Li6TaNbO8 (Pm)

Li6TaNbO8 was derived from Li3NbO4 (Pmn21) by replacing 50% of the Nb by Ta in an ordered pattern.

How was it computed?
The geometry is from PBEsol (VASP, 520 eV cutoff) under symmetry constraints. Values from the hybrid HSE06 (VASP) and the machine-learned potential SevenNet-l3i5 follow a separate relaxation.

Computing times, on virtual CPUs of a shared Intel Xeon server
Method | k-points | One run
PBEsol (VASP) | 4×5×5 | not given
r2SCAN (VASP) | 4×5×5 | not given
TASK (VASP) | 4×5×5 | not given
DD-PBE0 (VASP) | 2×3×3 | not given
HSE06 (VASP) | 3×3×3 | not given
SevenNet-l3i5 | n/a | 1 s on 1 CPU
PBEsol+DMFT (w2dynamics) | 8×6×6 | 15 min on 8 CPUs
One run is the wall time to compute the 16-atom cell from scratch, at fixed geometry with those k-points, plus any analysis of its bands, orbitals and charges, which differs between methods. One run of DD-PBE0 (VASP) leaves out the run for its permittivity. Semilocal runs correct the energies, forces and stresses of HSE06 (VASP) for a coarse k-mesh, and a single run's time leaves them out. DMFT's k-points and times are for primitive cells, which can have fewer atoms, and one run covers its bands and all the iterations of its loop.

The HSE06 k-mesh is coarse, which can put its gap about 0.05 eV off.

What does the calculation predict?
Band gap (eV): PBEsol gives 5.28, HSE06 gives 7.13
Formation energy (eV/atom): PBEsol gives −2.508, HSE06 gives −2.566, SevenNet-l3i5 gives −2.430
Volume per atom (Å³): PBEsol gives 11.12, HSE06 gives 11.26, SevenNet-l3i5 gives 11.77
Mean static permittivity: PBEsol gives 6.6

In PBEsol the gap is indirect; the valence edge is mainly O p; the conduction edge is mainly Nb d and O p. Local-orbital LDA in the program SIESTA has no result, as it relaxes the crystal to another structure. Dynamical mean-field theory (PBEsol+DMFT in w2dynamics; U = 3.1 eV and J = 0.48 eV on Nb d; a static U of 8 eV on O p) describes the paramagnet at 600 K. Such results depend on U and J, and a gap is typically 0.6 eV off. The paramagnet is an insulator, whose states are 1% Nb d just below the gap and 73% just above. It has a gap of about 6.2 eV and no large unscreened d moment.

What is known of its stability?
At 0 K, PBEsol finds no imaginary vibration at the zone centre.

Where are the atoms?
Monoclinic, Pm (No. 6), with a = 4.824 Å, b = 6.543 Å, c = 5.638 Å, β = 90.0°
Li 1a (0.996, 0, 0.187), 1b (0.495, 1/2, 0.814), 2c (0.494, 0.245, 0.340), 2c (0.994, 0.256, 0.660)
O 1a (0.399, 0, 0.155), 1b (0.899, 1/2, 0.847), 1a (0.890, 0, 0.835), 1b (0.388, 1/2, 0.165), 2c (0.398, 0.236, 0.675), 2c (0.899, 0.265, 0.324)
Ta 1a (0.503, 0, 0.837)
Nb 1b (0.003, 1/2, 0.163)